Relaxed structures: AgInS2

One point defect at a time was put into AgInS2: Ag vacancy; In-on-Ag antisite; In vacancy. The perfect cell has 32 atoms. Its lattice was held, and the atoms relaxed.

A neutral Ag vacancy in AgInS2 (I-42d), 32-atom cell, relaxed in r2SCAN (VASP):
{"group": "I-4", "cell": {"a": 8.332, "c": 22.665}, "sites": [["Ag", "2b", 0, 0, 0.5], ["Ag", "2c", 0, 0.5, 0.25], ["Ag", "2d", 0, 0.5, 0.75], ["Ag", "8g", 0.2401, 0.7515, 0.878], ["In", "4e", 0, 0, 0.2507], ["In", "4f", 0, 0.5, 0.5029], ["In", "8g", 0.2451, 0.2504, 0.8774], ["S", "8g", 0.0034, 0.2565, 0.4371], ["S", "8g", 0.0044, 0.7547, 0.6865], ["S", "8g", 0.0059, 0.7555, 0.1874], ["S", "8g", 0.0083, 0.2455, 0.9417]]}

A neutral Ag vacancy in AgInS2 (I-42d), 32-atom cell, relaxed in PBEsol (VASP):
{"group": "I-4", "cell": {"a": 8.204, "c": 22.679}, "sites": [["Ag", "2b", 0, 0, 0.5], ["Ag", "2c", 0, 0.5, 0.25], ["Ag", "2d", 0, 0.5, 0.75], ["Ag", "8g", 0.2385, 0.7512, 0.8782], ["In", "4e", 0, 0, 0.2507], ["In", "4f", 0, 0.5, 0.5031], ["In", "8g", 0.2449, 0.2503, 0.8774], ["S", "8g", 0.0005, 0.7468, 0.4372], ["S", "8g", 0.0006, 0.751, 0.6863], ["S", "8g", 0.0021, 0.7523, 0.1872], ["S", "8g", 0.0061, 0.2402, 0.9426]]}

A neutral In-on-Ag antisite in AgInS2 (I-42d), 32-atom cell, spin-polarized, relaxed in r2SCAN (VASP):
{"group": "I-4", "cell": {"a": 8.332, "c": 22.665}, "sites": [["Ag", "2b", 0, 0, 0.5], ["Ag", "2c", 0, 0.5, 0.25], ["Ag", "2d", 0, 0.5, 0.75], ["Ag", "8g", 0.2404, 0.7506, 0.3745], ["In", "2a", 0, 0, 0], ["In", "4e", 0, 0, 0.2451], ["In", "4f", 0, 0.5, 0.5014], ["In", "8g", 0.2417, 0.2419, 0.3716], ["S", "8g", 0.0004, 0.7607, 0.6911], ["S", "8g", 0.0064, 0.2751, 0.9281], ["S", "8g", 0.0066, 0.7511, 0.186], ["S", "8g", 0.0073, 0.2558, 0.4389]]}

A neutral In vacancy in AgInS2 (I-42d), 32-atom cell, relaxed in r2SCAN (VASP):
{"group": "I-4", "cell": {"a": 8.332, "c": 22.665}, "sites": [["Ag", "4e", 0, 0, 0.2603], ["Ag", "4f", 0, 0.5, 0.5007], ["Ag", "8g", 0.2393, 0.2464, 0.6268], ["In", "2a", 0, 0, 0], ["In", "2b", 0, 0, 0.5], ["In", "2c", 0, 0.5, 0.25], ["In", "8g", 0.2393, 0.7489, 0.6293], ["S", "8g", 0.0004, 0.262, 0.6909], ["S", "8g", 0.0054, 0.2444, 0.9363], ["S", "8g", 0.0054, 0.7475, 0.1879], ["S", "8g", 0.0072, 0.246, 0.437]]}

A neutral In vacancy in AgInS2 (I-42d), 32-atom cell, relaxed in PBEsol (VASP):
{"group": "I-4", "cell": {"a": 8.204, "c": 22.679}, "sites": [["Ag", "4e", 0, 0, 0.2593], ["Ag", "4f", 0, 0.5, 0.5002], ["Ag", "8g", 0.2406, 0.2467, 0.6271], ["In", "2a", 0, 0, 0], ["In", "2b", 0, 0, 0.5], ["In", "2c", 0, 0.5, 0.25], ["In", "8g", 0.2374, 0.7486, 0.6297], ["S", "8g", 0.0015, 0.2483, 0.9363], ["S", "8g", 0.0026, 0.7515, 0.188], ["S", "8g", 0.004, 0.2633, 0.692], ["S", "8g", 0.0041, 0.249, 0.4365]]}
